Computed properties of Y2AuPd (Fm-3m)

Y2AuPd was derived from Y2RhPd (Fm-3m) by replacing Rh by Au.

Structure relaxed by r2SCAN in our DFT code. Relaxed separately: PBEsol (our DFT code).

Computing times, on virtual CPUs of a shared AMD EPYC server
Method | k-points | One run
r2SCAN (our DFT code) | 10×10×10 | 32 s on 1 CPU
PBEsol (our DFT code) | 10×10×10 | 17 s on 1 CPU
MS2 (VASP) | 10×10×10 | not given
HSE06 (our DFT code) | 8×8×8 | 27 s on 4 CPUs
HSEsol (our DFT code) | 8×8×8 | 30 s on 4 CPUs
One run is the wall time to compute the 4-atom cell from scratch, at fixed geometry with those k-points, plus any analysis of its bands, orbitals and charges, which differs between methods.

The plasma energy is the unscreened one, from the bands' slopes on the Fermi surface, which was sampled on a fine grid of its own, and not on the k-mesh. It is not the plasmon's energy, which is shifted by transitions between bands. Among metals that have been measured, Drude fits to optical data mostly come within 10% of such values for simple and noble metals. They are up to about 40% lower for transition metals and their compounds, and lower still for strongly correlated ones. Spin-orbit coupling can matter with Au: in tests on metals with 5d elements, it lowered the plasma energy by 5% typically and 17% at most. The resistivity is only the part that phonons cause in a perfect, ordered crystal, by the Boltzmann equation with harmonic phonons and no thermal expansion. In tests, half of 74 compounds measured 1.1 to 2 times r2SCAN's value, or 1.2 to 2.1 times PBEsol's, in part from their defects. A quarter measured more, carbides often several times as much, and a few about a third less than was computed. Spin-orbit coupling is left out, and can matter with Au: in tests with Ta, W, Re, Ir and Pt, leaving it out put the resistivity 4 to 36% low.

The crystal is cubic (Fm-3m). Its primitive cell in POSCAR format:
Y2AuPd
1.0
0 3.5444 3.5444
3.5444 0 3.5444
3.5444 3.5444 0
Y Au Pd
2 1 1
Direct
0.25 0.25 0.25
0.75 0.75 0.75
0 0 0
0.5 0.5 0.5

At 0 K, r2SCAN finds no imaginary vibration in a supercell of 108 atoms.

Property | r2SCAN | PBEsol
Formation energy (eV/atom) | −0.913 | −0.854
Volume per atom (Å³) | 22.26 | 21.61
Resistivity from phonons at 300 K (mean over directions), in μΩ cm | 22.0 | 23.7
Drude plasma energy (mean over directions), in eV | 6.09 | 5.97

It has no band gap in r2SCAN. It has none in HSE06 or HSEsol either.